Relaxed structures: Hf5Bi4

One point defect at a time was put into Hf5Bi4: Hf vacancy (13-fold site); Bi interstitial. The perfect cell has 27 atoms. Its lattice was held, and the atoms relaxed.

A neutral Hf vacancy (13-fold site) in Hf5Bi4 (I4/m), 27-atom cell, relaxed in r2SCAN:
26
Lattice="-5.5327 -5.5327 -5.7793 5.5327 5.5327 -5.7793 5.5327 -5.5327 -5.7793" pbc="T T T"
Bi 2.319 -6.221 -13.485
Hf 5.496 -5.535 -13.485
Bi 4.877 -2.401 -13.485
Bi 8.079 -0.744 -11.682
Hf 3.399 -4.208 -11.552
Bi 0.634 -3.055 -11.628
Hf 6.885 -3.455 -11.543
Hf 0.011 0 -11.48
Hf 1.352 -8.987 -9.648
Bi 4.883 -2.362 -9.645
Hf -1.377 -2.092 -9.611
Hf 2.084 -1.334 -9.588
Hf 8.932 1.325 -9.638
Bi 2.546 -6.276 -9.508
Hf -3.415 -6.853 -7.706
Hf 3.444 -4.132 -7.706
Hf 6.823 -3.547 -7.706
Bi 0.632 -3.164 -7.706
Bi 3.128 0.723 -7.706
Bi -2.336 -4.886 -5.773
Bi 4.883 -2.362 -5.766
Hf -1.377 -2.092 -5.8
Hf 2.084 -1.334 -5.823
Hf 0.011 0 -3.931
Bi 3.197 0.646 -3.86
Bi 0.634 -3.055 -3.784

A neutral Hf vacancy (13-fold site) in Hf5Bi4 (I4/m), 27-atom cell, relaxed in PBEsol:
26
Lattice="-5.4432 -5.4432 -5.712 5.4432 5.4432 -5.712 5.4432 -5.4432 -5.712" pbc="T T T"
Bi 2.192 -6.013 -13.328
Hf 5.428 -5.433 -13.328
Bi 4.91 -2.283 -13.328
Bi 7.874 -0.646 -11.562
Bi 0.494 -3.096 -11.507
Hf 3.373 -4.06 -11.43
Hf 6.862 -3.432 -11.407
Hf 0.005 -0.004 -11.384
Bi 4.892 -2.238 -9.556
Hf 1.419 -8.875 -9.537
Hf -1.442 -2.021 -9.476
Hf 2.012 -1.407 -9.518
Hf 8.816 1.383 -9.514
Bi 2.431 -6.089 -9.382
Hf -3.359 -6.852 -7.616
Hf 3.422 -3.95 -7.616
Hf 6.774 -3.473 -7.616
Bi 0.537 -3.18 -7.616
Bi 3.163 0.586 -7.616
Hf -1.442 -2.021 -5.756
Bi -2.24 -4.886 -5.727
Bi 4.892 -2.238 -5.676
Hf 2.012 -1.407 -5.715
Hf 0.005 -0.004 -3.848
Bi 3.203 0.557 -3.793
Bi 0.494 -3.096 -3.725

A neutral Bi interstitial in Hf5Bi4 (I4/m), 27-atom cell, relaxed in r2SCAN (doubtful: the result may have an error that comes from the set-up or the analysis):
{"group": "C2/m", "cell": {"a": 15.649, "b": 11.559, "c": 11.065, "beta": 135.0}, "sites": [["Bi", "2c", 0, 0, 0.5], ["Bi", "4i", 0.0857, 0, 0.3363], ["Bi", "4i", 0.2138, 0.5, 0.7642], ["Bi", "8j", 0.0528, 0.3309, 0.3475], ["Bi", "8j", 0.2185, 0.1652, 0.7882], ["Hf", "2a", 0, 0, 0], ["Hf", "4g", 0, 0.3394, 0], ["Hf", "4i", 0.119, 0.5, 0.9219], ["Hf", "4i", 0.1784, 0.5, 0.3011], ["Hf", "8j", 0.117, 0.161, 0.9359], ["Hf", "8j", 0.1954, 0.1884, 0.3148]]}

A neutral Bi interstitial in Hf5Bi4 (I4/m), 27-atom cell, relaxed in PBEsol (doubtful: the result may have an error that comes from the set-up or the analysis):
{"group": "C2/m", "cell": {"a": 15.396, "b": 11.424, "c": 10.886, "beta": 135.0}, "sites": [["Bi", "2c", 0, 0, 0.5], ["Bi", "4i", 0.0816, 0, 0.3325], ["Bi", "4i", 0.2083, 0.5, 0.7535], ["Bi", "8j", 0.0479, 0.3314, 0.3477], ["Bi", "8j", 0.2141, 0.1665, 0.7789], ["Hf", "2a", 0, 0, 0], ["Hf", "4g", 0, 0.3387, 0], ["Hf", "4i", 0.124, 0.5, 0.9286], ["Hf", "4i", 0.1771, 0.5, 0.3037], ["Hf", "8j", 0.1226, 0.1612, 0.9421], ["Hf", "8j", 0.1944, 0.1886, 0.3182]]}
